PbMg3S4 (R3m)

PbMg3S4 was modelled from PbCd3Te4 (R3m; itself made from CdTe by substitution) by replacing Te by S, then replacing Cd by Mg.

Method
We optimised the atoms and lattice with plane-wave PBEsol in VASP, keeping the symmetry. For comparison we relaxed it with the machine-learned potential MACE-MPA-0.

Computing times, on virtual CPUs of a shared server
Method | k-points | One run
PBEsol (VASP) | 7×7×7 | 4.4 min on 1 CPU
MACE-MPA-0 | n/a | under 1 s on 1 CPU
One run is the wall time to compute the 8-atom cell from scratch, at fixed geometry with those k-points, plus any analysis of its bands, orbitals and charges, which differs between methods.

A machine-learned potential finds that this structure, once disturbed, distorts and gains at least 46 meV per atom. Spin-orbit coupling is left out of the properties listed below, though the crystal holds Pb. The formation energy's elemental references include the S8 molecule.

Structure
The crystal is trigonal (R3m). Its primitive cell in extended XYZ format, in Å:
8
Lattice="-4.0455 0 0 2.0227 -3.5035 0 2.0227 1.1678 14.1163" pbc="T T T"
Mg 0 -2.336 13.791
Mg 0 0 10.585
Mg 2.023 -1.168 7.384
S 0 -2.336 11.315
S 0 0 8.105
S -2.023 -1.168 4.904
S 0 -2.336 0.447
Pb 0 -2.336 3.463

Mg has 4 S at 2.44 to 2.48 Å; Pb has 4 S at 2.74 to 3.02 Å.

Properties
Property | Method and value
Band gap (eV) | PBEsol gives 1.48
Formation energy (eV/atom) | PBEsol gives −1.106, MACE-MPA-0 gives −1.127
Volume per atom (Å³) | PBEsol gives 25.01, MACE-MPA-0 gives 26.00
Harmonic-mean electron mass (m_e) | PBEsol gives 0.754

In PBEsol the gap is indirect; the valence edge is mainly S p; the conduction edge is mainly Pb p and S p.

Stability
At 0 K, MACE-MPA-0 finds it unstable against strain.